Relaxed structures: TiAl

The amount of Mg in TiAl was varied, by putting it in place of one Al atom in cells of 32, 16 and 8 atoms. In each cell the atoms and the lattice relaxed.

TiAl (P4/mmm), relaxed in OFR2 (VASP):
{"group": "P4/mmm", "cell": {"a": 2.804, "c": 4.034}, "sites": [["Al", "1d", 0.5, 0.5, 0.5], ["Ti", "1a", 0, 0, 0]]}

TiAl (P4/mmm), relaxed in HSE12s (our DFT code):
{"group": "P4/mmm", "cell": {"a": 2.806, "c": 4.069}, "sites": [["Al", "1d", 0.5, 0.5, 0.5], ["Ti", "1a", 0, 0, 0]]}

Mg substituting for Al in TiAl (P4/mmm), 6.25% Mg, relaxed in r2SCAN (our DFT code):
{"group": "I4/mmm", "cell": {"a": 11.287, "c": 8.144}, "sites": [["Al", "2b", 0, 0, 0.5], ["Al", "4c", 0, 0.5, 0], ["Al", "8h", 0.2477, 0.2477, 0], ["Al", "8i", 0, 0.2511, 0], ["Al", "8j", 0, 0.2518, 0.5], ["Mg", "2a", 0, 0, 0], ["Ti", "16k", 0.1244, 0.3756, 0.25], ["Ti", "16m", 0.1268, 0.1268, 0.2574]]}

Mg substituting for Al in TiAl (P4/mmm), 6.25% Mg, relaxed in PBEsol (Quantum ESPRESSO):
{"group": "I4/mmm", "cell": {"a": 11.195, "c": 8.115}, "sites": [["Al", "2b", 0, 0, 0.5], ["Al", "4c", 0, 0.5, 0], ["Al", "8h", 0.2473, 0.2473, 0], ["Al", "8i", 0, 0.2509, 0], ["Al", "8j", 0, 0.2523, 0.5], ["Mg", "2a", 0, 0, 0], ["Ti", "16k", 0.1244, 0.3756, 0.25], ["Ti", "16m", 0.1268, 0.1268, 0.2588]]}

Mg substituting for Al in TiAl (P4/mmm), 6.25% Mg, relaxed in OFR2 (VASP):
{"group": "I4/mmm", "cell": {"a": 11.233, "c": 8.112}, "sites": [["Al", "2b", 0, 0, 0.5], ["Al", "4c", 0, 0.5, 0], ["Al", "8h", 0.2477, 0.2477, 0], ["Al", "8i", 0, 0.251, 0], ["Al", "8j", 0, 0.252, 0.5], ["Mg", "2a", 0, 0, 0], ["Ti", "16k", 0.1244, 0.3756, 0.25], ["Ti", "16m", 0.1267, 0.1267, 0.2574]]}

Mg substituting for Al in TiAl (P4/mmm), 6.25% Mg, relaxed in HSE06 (our DFT code):
{"group": "I4/mmm", "cell": {"a": 11.267, "c": 8.17}, "sites": [["Al", "2b", 0, 0, 0.5], ["Al", "4c", 0, 0.5, 0], ["Al", "8h", 0.2478, 0.2478, 0], ["Al", "8i", 0, 0.2509, 0], ["Al", "8j", 0, 0.2516, 0.5], ["Mg", "2a", 0, 0, 0], ["Ti", "16k", 0.1244, 0.3756, 0.25], ["Ti", "16m", 0.1266, 0.1266, 0.258]]}

Mg substituting for Al in TiAl (P4/mmm), 6.25% Mg, relaxed in HSE12s (our DFT code):
{"group": "I4/mmm", "cell": {"a": 11.242, "c": 8.203}, "sites": [["Al", "2b", 0, 0, 0.5], ["Al", "4c", 0, 0.5, 0], ["Al", "8h", 0.2479, 0.2479, 0], ["Al", "8i", 0, 0.2509, 0], ["Al", "8j", 0, 0.2516, 0.5], ["Mg", "2a", 0, 0, 0], ["Ti", "16k", 0.1244, 0.3756, 0.25], ["Ti", "16m", 0.1266, 0.1266, 0.2575]]}

Mg substituting for Al in TiAl (P4/mmm), 12.5% Mg, relaxed in r2SCAN (our DFT code):
{"group": "I4/mmm", "cell": {"a": 7.986, "c": 8.21}, "sites": [["Al", "2b", 0, 0, 0.5], ["Al", "4c", 0, 0.5, 0], ["Al", "8h", 0.2494, 0.2494, 0], ["Mg", "2a", 0, 0, 0], ["Ti", "16n", 0, 0.2522, 0.256]]}

Mg substituting for Al in TiAl (P4/mmm), 12.5% Mg, relaxed in PBEsol (Quantum ESPRESSO):
{"group": "I4/mmm", "cell": {"a": 7.92, "c": 8.181}, "sites": [["Al", "2b", 0, 0, 0.5], ["Al", "4c", 0, 0.5, 0], ["Al", "8h", 0.2491, 0.2491, 0], ["Mg", "2a", 0, 0, 0], ["Ti", "16n", 0, 0.2522, 0.2569]]}

Mg substituting for Al in TiAl (P4/mmm), 12.5% Mg, relaxed in OFR2 (VASP):
{"group": "I4/mmm", "cell": {"a": 7.949, "c": 8.173}, "sites": [["Al", "2b", 0, 0, 0.5], ["Al", "4c", 0, 0.5, 0], ["Al", "8h", 0.2491, 0.2491, 0], ["Mg", "2a", 0, 0, 0], ["Ti", "16n", 0, 0.2521, 0.256]]}

Mg substituting for Al in TiAl (P4/mmm), 12.5% Mg, relaxed in HSE06 (our DFT code):
{"group": "I4/mmm", "cell": {"a": 7.985, "c": 8.206}, "sites": [["Al", "2b", 0, 0, 0.5], ["Al", "4c", 0, 0.5, 0], ["Al", "8h", 0.2489, 0.2489, 0], ["Mg", "2a", 0, 0, 0], ["Ti", "16n", 0, 0.2519, 0.2567]]}

Mg substituting for Al in TiAl (P4/mmm), 12.5% Mg, relaxed in HSE12s (our DFT code):
{"group": "I4/mmm", "cell": {"a": 7.974, "c": 8.231}, "sites": [["Al", "2b", 0, 0, 0.5], ["Al", "4c", 0, 0.5, 0], ["Al", "8h", 0.2492, 0.2492, 0], ["Mg", "2a", 0, 0, 0], ["Ti", "16n", 0, 0.2518, 0.256]]}

Mg substituting for Al in TiAl (P4/mmm), 25% Mg, relaxed in r2SCAN (our DFT code):
{"group": "I4/mmm", "cell": {"a": 5.714, "c": 8.165}, "sites": [["Al", "2a", 0, 0, 0], ["Al", "4c", 0, 0.5, 0], ["Mg", "2b", 0, 0, 0.5], ["Ti", "8f", 0.25, 0.25, 0.25]]}

Mg substituting for Al in TiAl (P4/mmm), 25% Mg, relaxed in PBEsol (Quantum ESPRESSO):
{"group": "I4/mmm", "cell": {"a": 5.66, "c": 8.145}, "sites": [["Al", "2a", 0, 0, 0], ["Al", "4c", 0, 0.5, 0], ["Mg", "2b", 0, 0, 0.5], ["Ti", "8f", 0.25, 0.25, 0.25]]}

Mg substituting for Al in TiAl (P4/mmm), 25% Mg, relaxed in WC (GPAW):
{"group": "I4/mmm", "cell": {"a": 5.664, "c": 8.161}, "sites": [["Al", "2a", 0, 0, 0], ["Al", "4c", 0, 0.5, 0], ["Mg", "2b", 0, 0, 0.5], ["Ti", "8f", 0.25, 0.25, 0.25]]}

Mg substituting for Al in TiAl (P4/mmm), 25% Mg, relaxed in OFR2 (VASP):
{"group": "I4/mmm", "cell": {"a": 5.681, "c": 8.14}, "sites": [["Al", "2a", 0, 0, 0], ["Al", "4c", 0, 0.5, 0], ["Mg", "2b", 0, 0, 0.5], ["Ti", "8f", 0.25, 0.25, 0.25]]}

Mg substituting for Al in TiAl (P4/mmm), 25% Mg, relaxed in SCAN (GPAW):
{"group": "I4/mmm", "cell": {"a": 5.716, "c": 8.142}, "sites": [["Al", "2a", 0, 0, 0], ["Al", "4c", 0, 0.5, 0], ["Mg", "2b", 0, 0, 0.5], ["Ti", "8f", 0.25, 0.25, 0.25]]}

Mg substituting for Al in TiAl (P4/mmm), 25% Mg, relaxed in HSE06 (our DFT code):
{"group": "I4/mmm", "cell": {"a": 5.696, "c": 8.209}, "sites": [["Al", "2a", 0, 0, 0], ["Al", "4c", 0, 0.5, 0], ["Mg", "2b", 0, 0, 0.5], ["Ti", "8f", 0.25, 0.25, 0.25]]}

Mg substituting for Al in TiAl (P4/mmm), 25% Mg, relaxed in HSE12s (our DFT code):
{"group": "I4/mmm", "cell": {"a": 5.683, "c": 8.253}, "sites": [["Al", "2a", 0, 0, 0], ["Al", "4c", 0, 0.5, 0], ["Mg", "2b", 0, 0, 0.5], ["Ti", "8f", 0.25, 0.25, 0.25]]}
